Relaxed structures: In4AsN3

One point defect at a time was put into In4AsN3: In vacancy; In-on-As antisite; F interstitial. The perfect cell has 32 atoms. Its lattice was held, and the atoms relaxed.

In4AsN3 (P-43m), relaxed in PBEsol (Quantum ESPRESSO):
{"group": "P-43m", "cell": {"a": 5.254}, "sites": [["As", "1b", 0.5, 0.5, 0.5], ["In", "4e", 0.2267, 0.2267, 0.7733], ["N", "3d", 0, 0, 0.5]]}

In4AsN3 (P-43m), relaxed in PBE (CP2K):
{"group": "P-43m", "cell": {"a": 5.354}, "sites": [["As", "1b", 0.5, 0.5, 0.5], ["In", "4e", 0.2275, 0.2275, 0.7725], ["N", "3d", 0, 0, 0.5]]}

A neutral In vacancy in In4AsN3 (P-43m), 32-atom cell, relaxed in PBEsol (Quantum ESPRESSO):
{"group": "R3m", "cell": {"a": 14.859, "c": 9.099}, "sites": [["As", "3a", 0, 0, 0.0111], ["As", "9b", 0.0003, 0.5001, 0.2602], ["In", "9b", 0.0737, 0.1474, 0.6845], ["In", "9b", 0.1566, 0.0783, 0.3433], ["In", "9b", 0.1676, 0.3351, 0.315], ["In", "18c", 0.0194, 0.2589, 0.0171], ["N", "9b", 0.0729, 0.1458, 0.9288], ["N", "9b", 0.1641, 0.0821, 0.5867], ["N", "18c", 0.0908, 0.423, 0.9256]]}

A neutral In vacancy in In4AsN3 (P-43m), 32-atom cell, relaxed in PBE (CP2K):
{"group": "R3m", "cell": {"a": 15.144, "c": 9.274}, "sites": [["As", "3a", 0, 0, 0.0095], ["As", "9b", 0.0006, 0.5003, 0.2599], ["In", "9b", 0.0739, 0.1478, 0.6841], ["In", "9b", 0.1577, 0.0789, 0.3434], ["In", "9b", 0.1675, 0.3349, 0.3158], ["In", "18c", 0.0181, 0.2577, 0.0174], ["N", "9b", 0.0729, 0.1458, 0.9283], ["N", "9b", 0.164, 0.082, 0.587], ["N", "18c", 0.0901, 0.4225, 0.9256]]}

A neutral F interstitial in In4AsN3 (P-43m), 32-atom cell, relaxed in PBEsol (Quantum ESPRESSO):
{"group": "I-43m", "cell": {"a": 10.507}, "sites": [["As", "8c", 0.2462, 0.2462, 0.2462], ["F", "2a", 0, 0, 0], ["In", "8c", 0.1175, 0.1175, 0.8825], ["In", "24g", 0.1106, 0.3876, 0.6124], ["N", "12d", 0, 0.25, 0.5], ["N", "12e", 0, 0, 0.2573]]}

A neutral F interstitial in In4AsN3 (P-43m), 32-atom cell, relaxed in PBE (CP2K):
{"group": "I-43m", "cell": {"a": 10.708}, "sites": [["As", "8c", 0.2463, 0.2463, 0.2463], ["F", "2a", 0, 0, 0], ["In", "8c", 0.1179, 0.1179, 0.8821], ["In", "24g", 0.111, 0.3873, 0.6127], ["N", "12d", 0, 0.25, 0.5], ["N", "12e", 0, 0, 0.2576]]}
